Relaxed structures from a DFT study of Si on O's site in Al2O3 (R-3c)

They can include metastable forms and reference structures, such as a clean host or a free molecule. Learned potentials proposed many of the starting structures, and made any amorphous part.

A periodic cell (Al32O47Si, charge +4), relaxed in r2SCAN:
80
Lattice="-4.7595 -8.2436 0 -9.5189 0 0 -4.7595 -2.7479 -8.6638" pbc="T T T"
Al -9.517 -5.495 -8.653
Al -14.264 -8.24 -8.406
Al -9.484 -8.188 -8.387
Al -11.871 -4.177 -8.383
Al -7.201 -4.113 -8.395
Al -4.768 -2.746 -8.351
O -13.352 -9.621 -7.583
O -8.593 -9.626 -7.624
O -15.931 -8.337 -7.605
O -11.145 -8.342 -7.626
O -13.54 -6.74 -7.587
O -6.231 -5.48 -7.631
O -13.538 -4.204 -7.608
O -11.181 -2.654 -7.592
O -6.415 -2.631 -7.647
O -8.779 -6.749 -7.533
O -10.97 -5.502 -7.532
O -8.796 -4.23 -7.534
Al -11.892 -6.892 -6.728
Al -7.118 -6.844 -6.728
Al -9.517 -2.736 -6.723
Al -16.628 -9.554 -6.346
Al -11.866 -9.65 -6.292
Al -14.264 -5.493 -6.295
Al -9.51 -5.494 -6.113
O -15.199 -6.855 -5.45
O -15.035 -9.745 -5.446
O -10.237 -9.691 -5.407
O -7.875 -8.166 -5.415
O -12.597 -8.142 -5.444
O -10.44 -6.882 -5.375
O -12.633 -5.574 -5.409
O -7.837 -5.599 -5.378
O -10.275 -3.997 -5.38
O -5.477 -4.045 -5.416
O -8.038 -2.749 -5.411
Si -4.491 -2.745 -5.39
Al -14.271 -8.245 -4.713
Al -9.506 -8.24 -4.531
Al -11.864 -4.187 -4.479
Al -7.107 -4.091 -4.531
Al -11.878 -6.897 -4.096
Al -7.13 -6.849 -4.097
Al -9.517 -2.761 -4.102
O -6.208 -8.238 -3.292
O -13.538 -6.988 -3.291
O -8.798 -1.265 -3.292
O -10.987 -8.26 -3.192
O -8.778 -7 -3.239
O -11.173 -5.402 -3.219
O -6.386 -5.398 -3.198
O -8.592 -4.119 -3.24
O -3.835 -4.111 -3.201
O -6.411 -2.861 -3.179
O -11.179 -2.844 -3.231
O -4.019 -1.304 -3.228
Al -4.77 -2.752 -2.459
Al -4.725 -5.552 -2.435
Al -9.504 -5.501 -2.416
Al -7.202 -1.382 -2.43
Al -2.35 -1.32 -2.441
Al -14.273 -8.245 -2.168
Al -9.509 -8.181 -1.911
Al -11.85 -4.161 -1.891
Al -7.196 -4.138 -1.914
O -7.86 -8.378 -1.096
O -10.237 -6.754 -1.073
O -12.839 -5.495 -1.079
O -8.065 -5.496 -1.081
O -10.236 -4.239 -1.085
O -5.439 -4.128 -1.142
O -3.215 -2.656 -1.141
O -7.857 -2.617 -1.067
O -5.597 -1.463 -1.145
O -12.73 -8.339 -1.017
O -5.439 -6.867 -1.016
O -10.363 -1.284 -1.021
Al -11.85 -6.83 -0.268
Al -7.198 -6.855 -0.247
Al -9.509 -2.807 -0.25

A periodic cell (Al32O47Si, charge +2), relaxed in r2SCAN:
80
Lattice="-4.7595 -8.2436 0 -9.5189 0 0 -4.7595 -2.7479 -8.6638" pbc="T T T"
Al -9.506 -8.159 -8.464
Al -11.876 -4.149 -8.474
Al -14.269 -8.23 -8.407
Al -7.166 -4.082 -8.427
O -8.56 -9.509 -7.725
O -13.536 -4.294 -7.7
O -13.353 -9.597 -7.572
O -15.918 -8.326 -7.59
O -11.153 -8.311 -7.626
O -13.549 -6.746 -7.588
O -8.797 -6.719 -7.569
O -10.98 -5.472 -7.567
O -6.247 -5.484 -7.647
O -8.793 -4.201 -7.562
O -11.202 -2.64 -7.602
O -6.423 -2.593 -7.634
Al -4.693 -2.716 -7.382
Al -11.899 -6.858 -6.739
Al -7.14 -6.841 -6.747
Al -9.536 -2.715 -6.731
Al -16.68 -9.562 -6.353
Al -11.895 -9.597 -6.264
Al -14.279 -5.507 -6.304
Al -9.526 -5.465 -6.17
O -5.515 -4.04 -5.513
O -15.062 -9.728 -5.434
O -10.271 -9.617 -5.399
O -12.628 -8.109 -5.431
O -7.893 -8.143 -5.417
O -15.214 -6.852 -5.441
O -10.457 -6.841 -5.402
O -12.65 -5.554 -5.411
O -7.856 -5.583 -5.409
O -10.298 -3.98 -5.395
O -8.057 -2.726 -5.416
Si -4.428 -2.714 -5.148
Al -14.294 -8.234 -4.62
Al -7.102 -4.079 -4.566
Al -9.528 -8.188 -4.526
Al -11.905 -4.164 -4.447
Al -11.896 -6.87 -4.093
Al -7.136 -6.833 -4.104
Al -9.535 -2.747 -4.103
O -6.207 -8.205 -3.269
O -13.536 -7.014 -3.267
O -8.595 -4.1 -3.258
O -8.818 -1.261 -3.277
O -10.977 -8.217 -3.218
O -8.776 -6.933 -3.25
O -11.137 -5.402 -3.233
O -6.396 -5.36 -3.242
O -11.202 -2.845 -3.241
O -6.422 -2.84 -3.193
O -3.776 -4.292 -3.08
O -3.996 -1.127 -3.13
Al -4.67 -2.768 -2.719
Al -4.764 -5.609 -2.41
Al -9.495 -5.473 -2.416
Al -7.19 -1.338 -2.446
Al -2.319 -1.3 -2.415
Al -14.273 -8.244 -1.986
Al -9.491 -8.161 -1.896
Al -11.864 -4.184 -1.876
Al -7.181 -4.116 -1.934
O -3.238 -2.645 -1.186
O -12.631 -8.358 -1.093
O -7.852 -8.328 -1.054
O -10.231 -6.736 -1.066
O -5.487 -6.749 -1.095
O -12.811 -5.497 -1.06
O -8.06 -5.472 -1.086
O -10.236 -4.231 -1.091
O -5.455 -4.118 -1.149
O -7.866 -2.626 -1.109
O -10.455 -1.358 -1.099
O -5.62 -1.421 -1.143
Al -11.874 -6.844 -0.29
Al -7.151 -6.824 -0.252
Al -9.52 -2.765 -0.287
Al -4.766 -2.713 -0.073

A periodic cell (Al32O47Si, charge +1, atomic moments summing to 0.6 μB), relaxed in r2SCAN:
80
Lattice="-4.7595 -8.2436 0 -9.5189 0 0 -4.7595 -2.7479 -8.6638" pbc="T T T"
Al -9.55 -8.18 -8.482
Al -11.843 -4.151 -8.505
Al -7.139 -4.118 -8.459
Al -14.265 -8.254 -8.426
O -8.63 -9.509 -7.719
O -13.376 -9.62 -7.587
O -11.188 -8.353 -7.607
O -15.918 -8.284 -7.616
O -13.547 -6.71 -7.594
O -8.771 -6.73 -7.607
O -10.973 -5.492 -7.569
O -6.149 -5.443 -7.597
O -8.773 -4.24 -7.604
O -11.122 -2.674 -7.644
O -6.472 -2.617 -7.631
O -13.362 -4.051 -7.334
Al -7.122 -6.773 -6.757
Al -4.919 -2.459 -6.831
Al -11.892 -6.884 -6.734
Al -9.497 -2.782 -6.73
Al -11.983 -9.606 -6.265
Al -16.574 -9.347 -6.32
Al -9.494 -5.539 -6.263
Al -14.268 -5.502 -6.198
Si -12.538 -3.156 -5.954
O -14.977 -9.73 -5.441
O -10.327 -9.699 -5.445
O -12.651 -8.179 -5.409
O -7.884 -8.061 -5.432
O -15.201 -6.892 -5.422
O -10.432 -6.909 -5.424
O -12.631 -5.777 -5.356
O -7.843 -5.613 -5.432
O -5.54 -4.049 -5.396
O -8.055 -2.756 -5.416
O -10.096 -4.104 -5.345
Al -14.283 -8.267 -4.563
Al -9.513 -8.281 -4.588
Al -7.169 -4.142 -4.568
Al -11.732 -4.396 -4.398
Al -11.906 -6.998 -4.088
Al -7.139 -6.884 -4.092
Al -4.792 -2.862 -4.099
Al -9.501 -2.78 -4.089
O -6.222 -8.29 -3.272
O -4.005 -1.346 -3.346
O -10.956 -8.306 -3.25
O -13.552 -7.042 -3.236
O -8.782 -7.027 -3.246
O -11.144 -5.531 -3.183
O -6.415 -5.415 -3.241
O -8.587 -4.152 -3.219
O -3.823 -4.186 -3.208
O -11.129 -2.936 -3.214
O -6.425 -2.896 -3.243
O -8.792 -1.3 -3.245
Al -2.383 -1.421 -2.453
Al -9.492 -5.551 -2.39
Al -4.763 -5.547 -2.421
Al -7.142 -1.41 -2.437
Al -14.283 -8.269 -1.931
Al -9.519 -8.268 -1.937
Al -11.921 -4.142 -1.882
Al -7.137 -4.144 -1.927
O -12.624 -8.391 -1.093
O -7.866 -8.387 -1.125
O -10.242 -6.796 -1.068
O -5.514 -6.773 -1.119
O -12.831 -5.503 -1.112
O -8.07 -5.507 -1.08
O -10.261 -4.285 -1.09
O -5.496 -4.227 -1.084
O -7.885 -2.645 -1.052
O -3.09 -2.642 -1.085
O -10.407 -1.389 -1.058
O -5.666 -1.414 -1.12
Al -11.927 -6.876 -0.298
Al -7.155 -6.881 -0.277
Al -9.555 -2.834 -0.303
Al -4.741 -2.745 -0.246

A periodic cell (Al32O47Si), relaxed in r2SCAN:
80
Lattice="-4.7595 -8.2436 0 -9.5189 0 0 -4.7595 -2.7479 -8.6638" pbc="T T T"
Al -14.27 -8.223 -8.438
Al -9.554 -8.216 -8.434
Al -11.935 -4.107 -8.381
Al -7.158 -4.119 -8.428
O -8.623 -9.561 -7.685
O -13.378 -9.628 -7.616
O -11.211 -8.343 -7.616
O -15.919 -8.249 -7.641
O -13.561 -6.741 -7.58
O -8.812 -6.73 -7.605
O -11.001 -5.479 -7.565
O -6.228 -5.473 -7.595
O -8.804 -4.231 -7.602
O -11.146 -2.602 -7.632
O -6.457 -2.627 -7.606
O -13.562 -4.186 -7.504
Al -11.92 -6.882 -6.738
Al -7.159 -6.781 -6.746
Al -9.526 -2.771 -6.734
Al -4.826 -2.612 -6.722
Al -16.493 -9.375 -6.411
Al -11.988 -9.618 -6.278
Al -9.533 -5.528 -6.279
Al -14.286 -5.467 -6.231
O -14.87 -9.671 -5.481
O -10.416 -9.673 -5.452
O -7.881 -8.014 -5.479
O -12.646 -8.144 -5.413
O -15.206 -6.864 -5.413
O -10.454 -6.893 -5.419
O -12.639 -5.699 -5.393
O -7.915 -5.618 -5.423
O -10.168 -4.074 -5.392
O -5.662 -4.12 -5.382
O -8.085 -2.771 -5.418
Si -12.662 -2.519 -5.103
Al -9.526 -8.313 -4.643
Al -14.276 -8.231 -4.57
Al -7.271 -4.174 -4.572
Al -11.758 -4.388 -4.502
Al -11.9 -6.99 -4.09
Al -7.156 -6.899 -4.103
Al -9.531 -2.746 -4.087
Al -4.955 -3.065 -4.048
O -3.876 -1.491 -3.541
O -6.229 -8.29 -3.274
O -10.938 -8.324 -3.233
O -8.805 -7.068 -3.243
O -13.55 -7.038 -3.231
O -11.168 -5.501 -3.217
O -6.457 -5.434 -3.218
O -8.626 -4.166 -3.239
O -6.496 -2.912 -3.206
O -8.789 -1.284 -3.233
O -3.899 -4.241 -3.111
O -11.051 -2.917 -3.078
Al -4.803 -5.582 -2.371
Al -9.525 -5.529 -2.398
Al -7.159 -1.411 -2.379
Al -2.356 -1.424 -2.399
Al -14.29 -8.282 -1.927
Al -9.574 -8.198 -1.882
Al -11.931 -4.137 -1.881
Al -7.172 -4.147 -1.902
O -12.633 -8.386 -1.089
O -7.905 -8.386 -1.138
O -10.283 -6.752 -1.08
O -5.524 -6.792 -1.106
O -12.843 -5.511 -1.08
O -8.089 -5.524 -1.09
O -10.251 -4.259 -1.067
O -5.536 -4.246 -1.052
O -3.132 -2.636 -1.082
O -5.668 -1.393 -1.121
O -7.892 -2.645 -1.048
O -10.45 -1.361 -1.05
Al -11.953 -6.878 -0.286
Al -7.158 -6.889 -0.255
Al -9.546 -2.755 -0.227
Al -4.783 -2.747 -0.246

A periodic cell (Al32O47Si, charge +2), relaxed in r2SCAN:
80
Lattice="-4.7595 -8.2436 0 -9.5189 0 0 -4.7595 -2.7479 -8.6638" pbc="T T T"
Al -9.506 -8.154 -8.475
Al -11.865 -4.175 -8.473
Al -14.258 -8.25 -8.408
Al -7.16 -4.098 -8.421
O -8.534 -9.477 -7.753
O -13.526 -4.335 -7.714
O -13.343 -9.62 -7.574
O -15.905 -8.335 -7.6
O -11.142 -8.333 -7.621
O -13.542 -6.771 -7.589
O -8.788 -6.729 -7.569
O -10.972 -5.494 -7.564
O -6.244 -5.5 -7.646
O -8.787 -4.217 -7.56
O -11.203 -2.656 -7.603
O -6.409 -2.613 -7.64
Al -4.652 -2.716 -7.527
Al -11.895 -6.881 -6.735
Al -7.133 -6.858 -6.748
Al -9.532 -2.731 -6.729
Al -16.676 -9.572 -6.369
Al -11.872 -9.628 -6.255
Al -14.277 -5.525 -6.302
Al -9.527 -5.483 -6.163
O -15.058 -9.748 -5.439
O -7.896 -8.171 -5.422
O -12.621 -8.134 -5.431
O -15.212 -6.877 -5.441
O -10.449 -6.866 -5.397
O -12.644 -5.579 -5.416
O -7.856 -5.608 -5.405
O -5.504 -4.102 -5.445
O -10.298 -3.994 -5.395
O -8.053 -2.749 -5.415
O -10.29 -9.653 -5.327
Si -4.423 -2.748 -5.294
Al -14.288 -8.257 -4.631
Al -7.1 -4.103 -4.561
Al -9.528 -8.222 -4.521
Al -11.932 -4.148 -4.467
Al -11.891 -6.881 -4.097
Al -7.134 -6.855 -4.105
Al -9.534 -2.768 -4.104
O -6.206 -8.227 -3.271
O -13.536 -7.028 -3.273
O -8.589 -4.12 -3.259
O -8.811 -1.278 -3.278
O -10.982 -8.224 -3.197
O -8.777 -6.963 -3.249
O -11.145 -5.405 -3.242
O -6.401 -5.391 -3.226
O -11.191 -2.858 -3.229
O -6.404 -2.863 -3.194
O -3.8 -4.27 -3.104
O -4.001 -1.176 -3.142
Al -4.682 -2.776 -2.692
Al -4.757 -5.617 -2.419
Al -9.498 -5.491 -2.423
Al -7.186 -1.363 -2.448
Al -2.321 -1.318 -2.413
Al -14.274 -8.262 -2.004
Al -9.491 -8.183 -1.899
Al -11.855 -4.187 -1.897
Al -7.175 -4.139 -1.934
O -3.235 -2.66 -1.185
O -12.646 -8.371 -1.077
O -7.849 -8.348 -1.06
O -10.223 -6.752 -1.071
O -5.476 -6.772 -1.092
O -12.807 -5.5 -1.094
O -8.058 -5.492 -1.086
O -10.232 -4.25 -1.097
O -5.453 -4.136 -1.141
O -7.86 -2.645 -1.118
O -10.447 -1.37 -1.092
O -5.619 -1.434 -1.135
Al -11.865 -6.84 -0.305
Al -9.513 -2.792 -0.288
Al -7.149 -6.841 -0.249
Al -4.758 -2.724 -0.067

A periodic cell (Al32O47Si, charge +3, atomic moments summing to 0.5 μB), relaxed in r2SCAN:
80
Lattice="-4.7595 -8.2436 0 -9.5189 0 0 -4.7595 -2.7479 -8.6638" pbc="T T T"
Al -14.265 -8.245 -8.403
Al -9.489 -8.161 -8.41
Al -11.862 -4.185 -8.409
Al -7.196 -4.113 -8.386
Al -4.743 -2.738 -8.261
O -8.573 -9.557 -7.701
O -13.53 -4.261 -7.653
O -13.349 -9.618 -7.577
O -15.922 -8.344 -7.595
O -11.143 -8.337 -7.624
O -13.541 -6.756 -7.583
O -6.236 -5.496 -7.638
O -11.182 -2.659 -7.612
O -6.415 -2.626 -7.637
O -8.78 -6.734 -7.542
O -10.968 -5.504 -7.541
O -8.802 -4.222 -7.536
Al -11.894 -6.89 -6.723
Al -7.123 -6.858 -6.728
Al -9.528 -2.726 -6.721
Al -11.843 -9.652 -6.27
Al -16.687 -9.595 -6.347
Al -14.27 -5.495 -6.295
Al -9.519 -5.485 -6.121
O -5.483 -4.059 -5.454
O -15.053 -9.749 -5.446
O -10.24 -9.68 -5.371
O -7.881 -8.158 -5.417
O -12.602 -8.146 -5.44
O -15.201 -6.861 -5.448
O -10.442 -6.877 -5.377
O -12.64 -5.582 -5.407
O -7.841 -5.595 -5.383
O -10.294 -3.993 -5.377
O -8.043 -2.748 -5.412
Si -4.425 -2.747 -5.406
Al -14.279 -8.255 -4.704
Al -7.083 -4.088 -4.554
Al -9.511 -8.243 -4.529
Al -11.926 -4.146 -4.476
Al -11.882 -6.882 -4.096
Al -7.134 -6.85 -4.101
Al -9.528 -2.771 -4.102
O -6.209 -8.235 -3.283
O -13.538 -7.005 -3.282
O -8.802 -1.272 -3.288
O -10.994 -8.244 -3.185
O -8.78 -6.982 -3.241
O -11.163 -5.396 -3.228
O -6.383 -5.402 -3.2
O -8.589 -4.122 -3.246
O -6.414 -2.868 -3.187
O -11.181 -2.836 -3.211
O -4.011 -1.233 -3.171
O -3.812 -4.185 -3.121
Al -4.741 -2.759 -2.564
Al -4.73 -5.58 -2.412
Al -9.505 -5.495 -2.42
Al -7.196 -1.383 -2.438
Al -2.343 -1.312 -2.415
Al -14.274 -8.254 -2.141
Al -9.501 -8.181 -1.908
Al -11.854 -4.169 -1.89
Al -7.189 -4.144 -1.925
O -7.856 -8.364 -1.07
O -10.235 -6.752 -1.073
O -12.825 -5.496 -1.079
O -8.062 -5.496 -1.08
O -10.234 -4.243 -1.086
O -5.446 -4.137 -1.134
O -7.857 -2.63 -1.089
O -3.211 -2.645 -1.142
O -5.61 -1.459 -1.147
O -12.727 -8.35 -1.019
O -5.447 -6.859 -1.025
O -10.371 -1.29 -1.016
Al -11.853 -6.824 -0.268
Al -9.502 -2.81 -0.252
Al -7.19 -6.847 -0.235
Al -4.757 -2.737 -0.019

A periodic cell (Al32O47Si, charge +6), relaxed in r2SCAN:
80
Lattice="-4.7595 -8.2436 0 -9.5189 0 0 -4.7595 -2.7479 -8.6638" pbc="T T T"
Al -9.525 -5.487 -8.581
Al -14.246 -8.216 -8.408
Al -9.491 -8.195 -8.386
Al -11.88 -4.152 -8.368
Al -7.187 -4.12 -8.414
Al -4.771 -2.724 -8.207
O -11.161 -8.324 -7.654
O -6.457 -2.625 -7.674
O -13.363 -9.628 -7.61
O -8.551 -9.599 -7.614
O -15.919 -8.275 -7.648
O -13.531 -6.721 -7.596
O -6.221 -5.447 -7.617
O -13.529 -4.215 -7.619
O -11.186 -2.637 -7.571
O -8.785 -6.753 -7.532
O -10.977 -5.475 -7.525
O -8.784 -4.222 -7.532
Al -11.91 -6.879 -6.743
Al -7.102 -6.802 -6.747
Al -9.517 -2.73 -6.729
Al -16.556 -9.443 -6.426
Al -11.903 -9.619 -6.349
Al -14.254 -5.421 -6.281
Al -9.534 -5.489 -6.118
O -10.267 -9.609 -5.48
O -12.606 -8.133 -5.454
O -15.036 -9.735 -5.45
O -7.852 -8.171 -5.43
O -10.464 -6.851 -5.383
O -15.194 -6.819 -5.443
O -12.631 -5.551 -5.402
O -7.875 -5.645 -5.388
O -10.264 -3.995 -5.369
O -5.483 -3.969 -5.368
O -8.026 -2.752 -5.415
Al -14.269 -8.227 -4.709
Al -9.496 -8.17 -4.623
Al -7.209 -4.194 -4.59
Si -5.125 -2.612 -4.562
Al -11.784 -4.301 -4.425
Al -11.885 -6.943 -4.101
Al -7.107 -6.887 -4.106
Al -9.499 -2.74 -4.11
O -4.032 -1.634 -3.554
O -6.197 -8.262 -3.301
O -8.771 -7.063 -3.253
O -13.529 -7.013 -3.288
O -3.887 -4.096 -3.292
O -6.259 -2.782 -3.304
O -8.776 -1.271 -3.287
O -10.935 -8.283 -3.198
O -11.163 -5.45 -3.185
O -6.4 -5.388 -3.205
O -8.551 -4.115 -3.25
O -11.173 -2.895 -3.249
Al -4.723 -5.582 -2.465
Al -2.296 -1.363 -2.473
Al -9.48 -5.512 -2.417
Al -7.197 -1.347 -2.41
Al -4.682 -2.814 -2.25
Al -14.267 -8.262 -2.13
Al -9.552 -8.123 -1.873
Al -11.791 -4.184 -1.853
Al -7.2 -4.199 -1.885
O -7.881 -8.433 -1.189
O -5.447 -4.105 -1.155
O -3.199 -2.683 -1.158
O -5.524 -1.476 -1.186
O -10.252 -6.726 -1.067
O -12.855 -5.475 -1.115
O -8.069 -5.54 -1.102
O -10.183 -4.222 -1.101
O -7.795 -2.624 -1.122
O -12.684 -8.352 -1.022
O -5.426 -6.869 -1.014
O -10.37 -1.307 -1.037
Al -7.191 -6.885 -0.282
Al -11.871 -6.81 -0.292
Al -9.474 -2.787 -0.249

A periodic cell (Al32O47Si, charge +5, atomic moments summing to 0.5 μB), relaxed in r2SCAN:
80
Lattice="-4.7595 -8.2436 0 -9.5189 0 0 -4.7595 -2.7479 -8.6638" pbc="T T T"
Al -9.517 -5.497 -8.58
Al -14.255 -8.233 -8.405
Al -9.492 -8.2 -8.387
Al -11.867 -4.158 -8.402
Al -7.188 -4.125 -8.408
Al -4.763 -2.739 -8.22
O -6.444 -2.633 -7.662
O -13.354 -9.627 -7.598
O -8.562 -9.604 -7.627
O -15.927 -8.312 -7.629
O -11.151 -8.337 -7.636
O -13.532 -6.735 -7.602
O -6.227 -5.474 -7.635
O -13.525 -4.238 -7.643
O -11.185 -2.65 -7.582
O -8.785 -6.763 -7.526
O -10.979 -5.486 -7.529
O -8.784 -4.228 -7.526
Al -11.907 -6.888 -6.739
Al -7.106 -6.831 -6.739
Al -9.517 -2.726 -6.728
Al -16.618 -9.511 -6.382
Al -11.859 -9.643 -6.305
Al -14.263 -5.441 -6.296
Al -9.526 -5.491 -6.1
O -12.6 -8.139 -5.45
O -15.196 -6.839 -5.453
O -15.044 -9.741 -5.447
O -10.229 -9.662 -5.428
O -7.863 -8.168 -5.417
O -10.458 -6.863 -5.378
O -12.638 -5.564 -5.409
O -7.863 -5.628 -5.381
O -10.267 -3.991 -5.375
O -5.52 -4.037 -5.404
O -8.039 -2.746 -5.414
Al -14.271 -8.234 -4.713
Si -4.823 -2.73 -4.685
Al -9.509 -8.203 -4.59
Al -7.166 -4.15 -4.584
Al -11.843 -4.213 -4.489
Al -11.889 -6.904 -4.105
Al -7.118 -6.871 -4.108
Al -9.511 -2.746 -4.112
O -4.021 -1.479 -3.376
O -6.196 -8.242 -3.296
O -13.535 -6.995 -3.289
O -8.779 -7.033 -3.25
O -8.55 -4.107 -3.251
O -3.919 -4.054 -3.295
O -6.222 -2.794 -3.335
O -8.785 -1.266 -3.297
O -10.96 -8.258 -3.197
O -11.182 -5.399 -3.216
O -6.399 -5.394 -3.193
O -11.18 -2.866 -3.237
Al -4.731 -5.569 -2.455
Al -7.186 -1.37 -2.465
Al -2.324 -1.331 -2.471
Al -9.495 -5.503 -2.424
Al -4.73 -2.763 -2.265
Al -14.262 -8.254 -2.133
Al -9.54 -8.141 -1.899
Al -11.8 -4.161 -1.88
Al -7.196 -4.201 -1.901
O -7.879 -8.413 -1.154
O -5.559 -1.464 -1.155
O -10.253 -6.733 -1.078
O -12.85 -5.466 -1.122
O -8.07 -5.531 -1.093
O -10.197 -4.23 -1.102
O -5.45 -4.104 -1.149
O -3.22 -2.683 -1.143
O -7.801 -2.628 -1.143
O -12.701 -8.347 -1.022
O -5.432 -6.859 -1.013
O -10.374 -1.304 -1.037
Al -7.195 -6.879 -0.262
Al -11.867 -6.814 -0.283
Al -9.475 -2.795 -0.263

A periodic cell (Al76O113Si, charge -2), relaxed in r2SCAN:
190
Lattice="7.1392 9.6176 4.3319 11.8987 -1.3739 -4.3319 -4.7595 10.9915 -4.3319" pbc="T T T"
O 8.042 11.094 -7.753
O 7.805 8.086 -7.661
O 5.468 9.743 -7.608
Al 7.13 9.743 -6.791
Al 4.703 10.997 -6.27
Al 9.704 11.253 -6.308
Al 7.144 6.932 -6.232
O 6.27 10.982 -5.464
O 11.376 10.954 -5.477
O 8.788 12.653 -5.459
O 8.795 4.148 -5.393
O 6.215 5.485 -5.415
O 11 5.479 -5.427
O 8.786 6.569 -5.388
O 3.992 6.73 -5.405
O 1.641 8.349 -5.426
O 6.267 8.254 -5.372
O 11.397 8.277 -5.385
O 3.8 9.611 -5.418
O 1.639 10.885 -5.42
O 3.993 12.492 -5.431
O 6.216 13.735 -5.413
O 11.001 13.773 -5.413
O 8.796 15.081 -5.436
Si 8.772 9.649 -5.326
Al 7.123 4.103 -4.58
Al 11.923 4.137 -4.578
Al 9.769 7.92 -4.636
Al 4.7 8.218 -4.563
Al -0.009 8.263 -4.587
Al 7.149 12.292 -4.59
Al 2.376 12.366 -4.569
Al 11.947 12.402 -4.564
Al 9.529 16.512 -4.569
Al 11.874 1.426 -4.142
Al 9.485 5.381 -4.074
Al 4.764 5.487 -4.099
Al 2.382 9.625 -4.103
Al 11.922 9.632 -4.081
Al 4.771 13.731 -4.095
Al 9.509 13.758 -4.1
Al 11.911 17.858 -4.088
Al 7.103 9.467 -3.954
Al -2.395 9.665 -4.026
O -1.519 11.168 -3.396
O 8.041 -0.007 -3.252
O 10.216 1.286 -3.306
O 12.628 2.903 -3.28
O 5.675 4.106 -3.26
O 3.111 5.38 -3.26
O 12.635 5.402 -3.261
O 0.746 6.975 -3.256
O 3.287 8.238 -3.254
O 0.754 9.497 -3.27
O 3.12 11.105 -3.258
O 0.955 12.38 -3.272
O 10.441 12.355 -3.275
O -1.62 13.739 -3.288
O 7.868 13.66 -3.253
O 10.246 15.227 -3.253
O 12.801 16.468 -3.263
O 7.86 2.838 -3.243
O 10.446 4.096 -3.239
O 7.854 5.332 -3.222
O 5.454 6.942 -3.197
O 10.269 6.879 -3.234
O 12.858 8.236 -3.237
O -1.451 8.256 -3.23
O 5.448 9.486 -3.205
O 12.654 11.119 -3.243
O 5.649 12.388 -3.227
O 3.12 13.637 -3.249
O 12.637 13.63 -3.249
O 5.491 15.225 -3.245
O 15.014 15.203 -3.246
O 8.06 16.498 -3.245
O 10.251 17.751 -3.249
O 10.426 9.454 -3.057
O 7.767 11.171 -3.132
O 7.988 8.141 -3.027
Al 9.487 10.934 -2.523
Al 4.749 2.746 -2.427
Al 9.52 2.725 -2.397
Al 14.265 2.853 -2.417
Al -2.382 6.847 -2.408
Al 2.405 6.857 -2.411
Al 11.921 6.868 -2.382
Al 0.031 10.992 -2.418
Al 4.762 11.002 -2.399
Al 14.283 10.993 -2.403
Al 2.391 15.112 -2.398
Al 7.14 15.116 -2.415
Al 11.904 15.115 -2.404
Al 9.501 19.228 -2.407
Al 7.102 6.796 -2.342
Al 2.396 4.132 -1.952
Al 0.072 8.204 -1.962
Al 4.748 0.011 -1.931
Al 7.146 4.091 -1.925
Al 11.889 4.116 -1.917
Al 4.763 8.243 -1.903
Al 9.487 8.229 -1.92
Al 14.283 8.249 -1.928
Al 11.882 12.346 -1.925
Al 16.665 12.336 -1.931
Al 2.392 12.378 -1.927
Al 7.137 12.382 -1.908
Al 0.025 16.502 -1.92
Al 4.766 16.495 -1.915
Al 9.51 16.48 -1.933
O 4.027 1.525 -1.12
O 6.217 2.748 -1.087
O 1.469 2.782 -1.148
O -0.718 4.03 -1.102
O 4.047 4.034 -1.1
O 8.793 4.005 -1.077
O 1.668 5.611 -1.095
O 6.416 5.575 -1.062
O 11.18 5.591 -1.071
O 15.934 5.615 -1.084
O 3.848 6.865 -1.078
O 13.365 6.879 -1.077
O 1.701 8.111 -1.093
O 15.922 8.132 -1.086
O 4.028 9.729 -1.072
O 8.783 9.734 -1.076
O 13.541 9.725 -1.083
O 1.527 10.997 -1.086
O 6.198 10.997 -1.053
O 10.983 11.008 -1.057
O 15.724 10.975 -1.094
O 13.544 12.246 -1.085
O 4.033 12.26 -1.077
O 8.793 12.271 -1.076
O 11.169 13.843 -1.098
O 1.695 13.878 -1.078
O 6.409 13.863 -1.079
O 3.859 15.118 -1.077
O 8.592 15.116 -1.089
O 1.666 16.379 -1.081
O 6.415 16.38 -1.073
O 4.043 17.969 -1.085
O 6.219 19.233 -1.102
O 8.608 6.831 -1.019
O 6.374 8.107 -1.01
O 11.163 8.086 -1.05
Al 2.357 1.392 -0.281
Al 11.88 9.608 -0.253
Al 16.661 9.616 -0.255
Al 9.519 13.737 -0.258
Al 4.767 5.5 -0.233
Al 9.529 5.48 -0.219
Al 2.388 9.619 -0.24
Al 7.138 9.614 -0.239
Al 4.764 13.741 -0.242
Al 2.39 17.86 -0.241
Al 4.784 2.763 0.212
Al 2.393 6.888 0.232
Al 4.764 10.989 0.243
Al 9.52 10.999 0.193
Al 14.267 10.981 0.238
Al 2.4 15.12 0.247
Al 7.14 15.118 0.229
Al 7.16 6.871 0.272
Al 11.89 6.872 0.252
O 5.5 4.237 1.083
O 3.318 5.531 1.076
O 8.066 5.486 1.106
O 10.254 6.749 1.103
O 5.502 6.751 1.1
O 3.126 8.355 1.084
O 7.873 8.359 1.097
O 12.625 8.356 1.082
O 5.683 9.62 1.091
O 10.437 9.62 1.078
O 3.121 10.884 1.092
O 7.872 10.88 1.069
O 12.627 10.876 1.082
O 5.494 12.485 1.075
O 10.248 12.488 1.065
O 3.311 13.735 1.082
O 8.06 13.756 1.064
O 5.494 15.001 1.082
Al 4.768 8.247 1.931
Al 9.522 8.244 1.948
Al 7.159 12.368 1.897
Al 7.138 9.625 2.404
O 6.209 8.245 3.234
O 8.788 9.506 3.234
O 6.388 11.122 3.199
